Relaxed structures: CuAl5S8

In CuAl5S8, every Cu atom was replaced by Li, Ag or Au. Each began in the structure of CuAl5S8, and the atoms and the lattice relaxed within its symmetry.

CuAl5S8 (F-43m), relaxed in PBE+D4 (VASP):
{"group": "F-43m", "cell": {"a": 9.904}, "sites": [["Al", "4b", 0, 0, 0.5], ["Al", "16e", 0.1184, 0.1184, 0.8816], ["Cu", "4c", 0.25, 0.25, 0.25], ["S", "16e", 0.1187, 0.1187, 0.1187], ["S", "16e", 0.1334, 0.1334, 0.6334]]}

CuAl5S8 (F-43m), relaxed in r2SCAN (VASP):
{"group": "F-43m", "cell": {"a": 9.947}, "sites": [["Al", "4b", 0, 0, 0.5], ["Al", "16e", 0.1183, 0.1183, 0.8817], ["Cu", "4c", 0.25, 0.25, 0.25], ["S", "16e", 0.1183, 0.1183, 0.1183], ["S", "16e", 0.1332, 0.1332, 0.6332]]}

CuAl5S8 (F-43m), relaxed in AM05 (SIESTA):
{"group": "F-43m", "cell": {"a": 9.973}, "sites": [["Al", "4b", 0, 0, 0.5], ["Al", "16e", 0.1183, 0.1183, 0.8817], ["Cu", "4c", 0.25, 0.25, 0.25], ["S", "16e", 0.1187, 0.1187, 0.1187], ["S", "16e", 0.1339, 0.1339, 0.6339]]}

LiAl5S8 (F-43m), relaxed in AM05 (SIESTA):
{"group": "F-43m", "cell": {"a": 10.029}, "sites": [["Al", "4b", 0, 0, 0.5], ["Al", "16e", 0.1174, 0.1174, 0.8826], ["Li", "4c", 0.25, 0.25, 0.25], ["S", "16e", 0.1174, 0.1174, 0.1174], ["S", "16e", 0.134, 0.134, 0.634]]}

AgAl5S8 (F-43m), relaxed in AM05 (SIESTA):
{"group": "F-43m", "cell": {"a": 10.135}, "sites": [["Ag", "4c", 0.25, 0.25, 0.25], ["Al", "4b", 0, 0, 0.5], ["Al", "16e", 0.1184, 0.1184, 0.8816], ["S", "16e", 0.1137, 0.1137, 0.1137], ["S", "16e", 0.1339, 0.1339, 0.6339]]}

AuAl5S8 (F-43m), relaxed in PBE+D4 (VASP):
{"group": "F-43m", "cell": {"a": 10.048}, "sites": [["Al", "4b", 0, 0, 0.5], ["Al", "16e", 0.1192, 0.1192, 0.8808], ["Au", "4c", 0.25, 0.25, 0.25], ["S", "16e", 0.1136, 0.1136, 0.1136], ["S", "16e", 0.1333, 0.1333, 0.6333]]}

AuAl5S8 (F-43m), relaxed in r2SCAN (VASP):
{"group": "F-43m", "cell": {"a": 10.09}, "sites": [["Al", "4b", 0, 0, 0.5], ["Al", "16e", 0.1189, 0.1189, 0.8811], ["Au", "4c", 0.25, 0.25, 0.25], ["S", "16e", 0.1133, 0.1133, 0.1133], ["S", "16e", 0.1332, 0.1332, 0.6332]]}

AuAl5S8 (F-43m), relaxed in AM05 (SIESTA):
{"group": "F-43m", "cell": {"a": 10.117}, "sites": [["Al", "4b", 0, 0, 0.5], ["Al", "16e", 0.1191, 0.1191, 0.8809], ["Au", "4c", 0.25, 0.25, 0.25], ["S", "16e", 0.1137, 0.1137, 0.1137], ["S", "16e", 0.1338, 0.1338, 0.6338]]}
